Crystal record: Ca3RhSn3 (C2/m)

The starting structure is a calculated one from the Alexandria database (agm005936352).

Method
Structure relaxed by r2SCAN in our DFT code. Also run on that structure: the hybrid HSE06 (our DFT code). Relaxed separately: PBEsol (our DFT code) and the machine-learned potential PET-OMat-S.

Computing times, on virtual CPUs of a shared AMD EPYC server
Method | k-points | One run
r2SCAN (our DFT code) | 8×8×3 | 2.3 min on 2 CPUs
r2SCAN (VASP) | 8×8×3 | not given
PBEsol (our DFT code) | 8×8×3 | 2.4 min on 1 CPU
r2SCAN+rVV10 (VASP) | 8×8×3 | not given
HSE06 (our DFT code) | 8×8×3 | 72 s on 16 CPUs
HISS (our DFT code) | 8×8×3 | 85 s on 16 CPUs
PET-OMat-S | n/a | under 1 s on 1 CPU
One run is the wall time to compute the 14-atom cell from scratch, at fixed geometry with those k-points, plus any analysis of its bands, orbitals and charges, which differs between methods.

HSE06 tends to make a metal's bands too wide and its moments too large, so a GGA is often nearer to measurement. The density of states is a broadened average over interpolated bands, and can be 20% or more from the value at the Fermi level itself.

Structure
The crystal is monoclinic (C2/m). Its primitive cell in extended XYZ format, in Å:
14
Lattice="5.644 -2.3148 -0.0154 5.644 2.3148 -0.0154 -5.0325 0 14.3631" pbc="T T T"
Ca -1.678 0 5.526
Ca 7.934 0 8.806
Ca -3.521 0 13.189
Ca 9.776 0 1.143
Ca 1.526 0 3.403
Ca 4.729 0 10.929
Rh -0.142 0 8.683
Rh 6.398 0 5.649
Sn 1.597 0 6.603
Sn 4.658 0 7.73
Sn -0.315 0 13.236
Sn 6.57 0 1.097
Sn 1.417 0 10.88
Sn 4.838 0 3.452

Properties
Property | r2SCAN | HSE06 | PBEsol | PET-OMat-S
Formation energy (eV/atom) | −0.750 | n/a | −0.708 | −0.663
Volume per atom (Å³) | 26.78 | n/a | 26.02 | 27.33
Bulk modulus (GPa) | n/a | n/a | 53 | 47
Density of states within 0.4 eV of E_F (states/eV per atom) | 0.42 | 0.35 | 0.46 | n/a
Shear modulus (GPa) | n/a | n/a | 25 | 19
Debye temperature from elasticity (K) | n/a | n/a | 246 | 218
Highest phonon at Γ (cm⁻¹) | n/a | n/a | 205 | 191

It has no band gap in r2SCAN, and the states at the Fermi level are mainly Sn p and Rh d. It has none in HSE06 or HISS either.

Stability
At 0 K, PBEsol finds no imaginary vibration at the zone centre.